Crystal record: Mg2Cd3ZnTe6 (P-4m2)

The starting structure is that of MgCdTe2 (P-4m2), with 1/3 of the Mg replaced by Zn in one ordered arrangement.

r2SCAN: meta-GGA DFT (our DFT code), gave the structure
HSE06: hybrid DFT (VASP), at the r2SCAN geometry

Computing times, on virtual CPUs of a shared AMD EPYC server
Method | k-points | One run
r2SCAN (our DFT code) | 6×6×1 | 46 s on 1 CPU
GLLB-SC (GPAW) | 6×6×1 | not given
HSE06 (VASP) | 3×3×1 | not given
DD-r2SCANH (VASP) | 3×3×1 | not given
One run is the wall time to compute the 12-atom cell from scratch, at fixed geometry with those k-points, plus any analysis of its bands, orbitals and charges, which differs between methods. One run of DD-r2SCANH (VASP) leaves out the run for its permittivity.

Spin-orbit coupling is left out of the properties listed below, though the crystal holds Te. For the thermal conductivity, force constants were fitted to randomly displaced supercells, with k-meshes of their own, for the phonons' Boltzmann equation with three-phonon, four-phonon and isotope scattering. The crystal is perfect, ordered and at its 0 K volume, and conduction and scattering by electrons are left out. With r2SCAN or PBEsol, half of about 90 measured crystals came within a fifth and nine in ten within a factor of 2, not counting the softest and most anharmonic, for which no value is given. A random alloy can conduct several times less than an ordered one, and tens of times less if its masses differ widely. A learned potential lacks long-range dipole forces, and is typically 10 to 25% from DFT.

The crystal is tetragonal (P-4m2). Its primitive cell in extended XYZ format, in Å:
12
Lattice="4.5577 0 0 0 4.5577 0 0 0 19.3964" pbc="T T T"
Mg 2.279 2.279 3.295
Mg 2.279 2.279 16.102
Zn 2.279 2.279 9.698
Cd 0 0 0
Cd 0 0 6.589
Cd 0 0 12.807
Te 0 2.279 1.683
Te 2.279 0 4.906
Te 0 2.279 8.271
Te 2.279 0 11.125
Te 0 2.279 14.49
Te 2.279 0 17.713

Property | Method and value
Band gap (eV) | r2SCAN gives 1.75, HSE06 gives 2.11
Formation energy (eV/atom) | r2SCAN gives −0.723
Volume per atom (Å³) | r2SCAN gives 33.58
Mean lattice thermal conductivity at 300 K (W/(m K)) | r2SCAN gives 5.06

In r2SCAN the gap is direct; the valence edge is mainly Te p; the conduction edge is mainly Cd s and Te s. OptB88-vdW in the program VASP disagrees on the band gap, giving 1.12 eV. PBEsol in our DFT code disagrees on the formation energy, giving −0.525 eV/atom.

At 0 K, r2SCAN finds no imaginary vibration at the zone centre.